Crystal record: Rh2CoAs (I4/mmm)

Rh2CoAs was derived from Rh2CoSb (I4/mmm) by replacing Sb by As.

PBEsol: plane-wave DFT (VASP), gave the structure
HSE06: hybrid DFT (our DFT code), relaxed for itself

Computing times, on virtual CPUs of a shared AMD EPYC server
Method | k-points | One run
PBEsol (VASP) | 12×12×12 | not given
r2SCAN (our DFT code) | 12×12×12 | 1.8 min on 1 CPU
HSE06 (our DFT code) | 10×10×10 | 56 s on 8 CPUs
RPA@PBEsol (VASP) | n/a | not given
PBEsol+DMFT (w2dynamics) | 16×16×16 | not given
One run is the wall time to compute the 4-atom cell from scratch, at fixed geometry with those k-points, plus any analysis of its bands, orbitals and charges, which differs between methods. The RPA's time for a cell covers about twenty starts of its program, on the primitive cell and several k-meshes, which count as one run. DMFT's k-points and times are for primitive cells, which can have fewer atoms, and one run covers its bands and all the iterations of its loop.

A machine-learned potential finds that this structure, once disturbed, distorts and gains at least 69 meV per atom. The anisotropy is the energy with the spins across an axis, as a mean over such directions, less that with them along it. Here that axis is the crystal's main axis of symmetry. It is the spin-orbit part alone, with no dipolar or shape energy, for a perfectly ordered crystal at 0 K, from the magnetic force theorem on a finer k-mesh than the one listed (in the first method, 23×23×23). In tests on 17 metals, PBEsol gave the measured sign for 16, but came within a factor of two for only 10. HSE06 tends to make a metal's bands too wide and its moments too large, so a GGA is often nearer to measurement. Bulk Rh2CoAs was computed with parallel spins. At its relaxed geometry under PBEsol, the lower of two antiparallel starts ends about 85 meV per magnetic atom higher, and no other order was tried.

Property | Method and value
Formation energy (eV/atom) | PBEsol gives −0.133, HSE06 gives −0.502
Spin moment per atom (μB) | PBEsol gives 0.51, HSE06 gives 0.65
Volume per atom (Å³) | PBEsol gives 12.93, HSE06 gives 13.36
Magnetocrystalline anisotropy (positive for an easy axis), in meV/atom | PBEsol gives 0.042

It has no band gap in PBEsol, and the states at the Fermi level are mainly Co d and Rh d. It has none in HSE06 either. Dynamical mean-field theory (PBEsol+DMFT in w2dynamics; U = 7.3 eV and J = 0.88 eV on Co d; U = 4.5 eV and J = 0.67 eV on Rh d; a static U of 2 eV on As p) describes the paramagnet at 600 K. Such results depend on U and J, and some true Mott insulators stay metals. The paramagnet is a metal whose quasiparticles are damped, so its mass enhancement is rough. It has a mass enhancement of 2.8 and unscreened d moments of up to 1.2 μB.

At 0 K, PBEsol finds it unstable against strain, though HSE06 finds no imaginary vibration at the zone centre. The RPA's numerical error is about 5 meV per atom in a crystal with a clear gap and 15 in one without (40 in a magnetic metal), or at times three times that, so it doesn't resolve smaller differences. Its formation energies count from magnetic elements whose own energies can be 0.1 to 0.2 eV per atom off. In RPA@PBEsol (VASP), at the PBEsol geometry and so with some strain energy, this crystal's formation energy from the elements is −0.157 eV/atom.

The crystal is tetragonal (I4/mmm). Its primitive cell in POSCAR format:
Rh2CoAs
1.0
-1.9251 1.9251 3.4878
1.9251 -1.9251 3.4878
1.9251 1.9251 -3.4878
Co Rh As
1 2 1
Direct
0 0 0
0.75 0.25 0.5
0.25 0.75 0.5
0.5 0.5 0